Relaxed structures: InAl3P4

One point defect at a time was put into InAl3P4: Al vacancy (site 1 of 3); P vacancy (site 1 of 4); In-on-P antisite (site 1 of 4). The perfect cell has 32 atoms. Its lattice was held, and the atoms relaxed.

A neutral Al vacancy (site 1 of 3) in InAl3P4 (R3m), 32-atom cell, spin-polarized, relaxed in r2SCAN:
{"group": "R3m", "cell": {"a": 7.892, "c": 38.75}, "sites": [["Al", "3a", 0, 0, 0.2497], ["Al", "3a", 0, 0, 0.4992], ["Al", "9b", 0.0008, 0.5004, 0.2469], ["Al", "9b", 0.1682, 0.3363, 0.0841], ["Al", "9b", 0.1685, 0.337, 0.8333], ["In", "3a", 0, 0, 0.9987], ["In", "9b", 0.1774, 0.3548, 0.3333], ["P", "3a", 0, 0, 0.1886], ["P", "3a", 0, 0, 0.4378], ["P", "3a", 0, 0, 0.7016], ["P", "3a", 0, 0, 0.9328], ["P", "9b", 0.0001, 0.5, 0.1855], ["P", "9b", 0.1684, 0.3368, 0.2673], ["P", "9b", 0.1685, 0.337, 0.0235], ["P", "9b", 0.1794, 0.3589, 0.7724]]}

A neutral Al vacancy (site 1 of 3) in InAl3P4 (R3m), 32-atom cell, spin-polarized, relaxed in PBEsol:
{"group": "R3m", "cell": {"a": 7.876, "c": 38.628}, "sites": [["Al", "3a", 0, 0, 0.2495], ["Al", "3a", 0, 0, 0.4991], ["Al", "9b", 0.0008, 0.5004, 0.247], ["Al", "9b", 0.167, 0.3339, 0.0845], ["Al", "9b", 0.1674, 0.3348, 0.8323], ["In", "3a", 0, 0, 0.9987], ["In", "9b", 0.1781, 0.3562, 0.3341], ["P", "3a", 0, 0, 0.1877], ["P", "3a", 0, 0, 0.4376], ["P", "3a", 0, 0, 0.7046], ["P", "3a", 0, 0, 0.9329], ["P", "9b", 0, 0.5, 0.1855], ["P", "9b", 0.1683, 0.3366, 0.0237], ["P", "9b", 0.1686, 0.3373, 0.2678], ["P", "9b", 0.1712, 0.3424, 0.7709]]}

A neutral P vacancy (site 1 of 4) in InAl3P4 (R3m), 32-atom cell, relaxed in r2SCAN:
{"group": "R3m", "cell": {"a": 7.892, "c": 38.75}, "sites": [["Al", "3a", 0, 0, 0.2495], ["Al", "3a", 0, 0, 0.4998], ["Al", "3a", 0, 0, 0.7579], ["Al", "9b", 0.1667, 0.3334, 0.581], ["Al", "9b", 0.1668, 0.3336, 0.8332], ["Al", "9b", 0.1689, 0.3378, 0.0838], ["In", "3a", 0, 0, 0.0007], ["In", "9b", 0.1885, 0.3771, 0.3347], ["P", "3a", 0, 0, 0.1866], ["P", "3a", 0, 0, 0.4385], ["P", "3a", 0, 0, 0.9339], ["P", "9b", 0.1668, 0.3337, 0.5193], ["P", "9b", 0.1682, 0.3363, 0.2675], ["P", "9b", 0.1683, 0.3366, 0.7709], ["P", "9b", 0.1709, 0.3419, 0.0235]]}

A neutral P vacancy (site 1 of 4) in InAl3P4 (R3m), 32-atom cell, relaxed in PBEsol:
{"group": "R3m", "cell": {"a": 7.876, "c": 38.628}, "sites": [["Al", "3a", 0, 0, 0.2498], ["Al", "3a", 0, 0, 0.4999], ["Al", "3a", 0, 0, 0.7556], ["Al", "9b", 0.0002, 0.5001, 0.4997], ["Al", "9b", 0.1668, 0.3336, 0.5812], ["Al", "9b", 0.1686, 0.3373, 0.0838], ["In", "3a", 0, 0, 0.0009], ["In", "9b", 0.1888, 0.3776, 0.3349], ["P", "3a", 0, 0, 0.1866], ["P", "3a", 0, 0, 0.4385], ["P", "3a", 0, 0, 0.9343], ["P", "9b", 0.1669, 0.3337, 0.5193], ["P", "9b", 0.168, 0.3359, 0.7707], ["P", "9b", 0.1684, 0.3368, 0.2679], ["P", "9b", 0.1712, 0.3425, 0.0233]]}

A neutral In-on-P antisite (site 1 of 4) in InAl3P4 (R3m), 32-atom cell, spin-polarized, relaxed in r2SCAN:
{"group": "R3m", "cell": {"a": 7.892, "c": 38.75}, "sites": [["Al", "3a", 0, 0, 0.2462], ["Al", "3a", 0, 0, 0.5001], ["Al", "3a", 0, 0, 0.7619], ["Al", "9b", 0.1673, 0.3346, 0.0862], ["Al", "9b", 0.1676, 0.3352, 0.5801], ["Al", "9b", 0.1689, 0.3377, 0.8342], ["In", "3a", 0, 0, 0.6976], ["In", "3a", 0, 0, 0.9997], ["In", "9b", 0.0075, 0.5037, 0.9956], ["P", "3a", 0, 0, 0.1867], ["P", "3a", 0, 0, 0.4389], ["P", "3a", 0, 0, 0.9337], ["P", "9b", 0.0026, 0.5013, 0.931], ["P", "9b", 0.167, 0.3341, 0.5192], ["P", "9b", 0.1679, 0.3358, 0.0248], ["P", "9b", 0.1707, 0.3414, 0.774]]}

A neutral In-on-P antisite (site 1 of 4) in InAl3P4 (R3m), 32-atom cell, spin-polarized, relaxed in PBEsol:
{"group": "R3m", "cell": {"a": 7.876, "c": 38.628}, "sites": [["Al", "3a", 0, 0, 0.2466], ["Al", "3a", 0, 0, 0.5001], ["Al", "3a", 0, 0, 0.7631], ["Al", "9b", 0.1675, 0.3351, 0.0859], ["Al", "9b", 0.1679, 0.3358, 0.5801], ["Al", "9b", 0.1692, 0.3384, 0.8343], ["In", "3a", 0, 0, 0.6986], ["In", "3a", 0, 0, 0.9998], ["In", "9b", 0.0047, 0.5023, 0.9955], ["P", "3a", 0, 0, 0.187], ["P", "3a", 0, 0, 0.4388], ["P", "3a", 0, 0, 0.9338], ["P", "9b", 0.0018, 0.5009, 0.9309], ["P", "9b", 0.1672, 0.3344, 0.519], ["P", "9b", 0.1683, 0.3367, 0.0245], ["P", "9b", 0.1713, 0.3427, 0.7738]]}
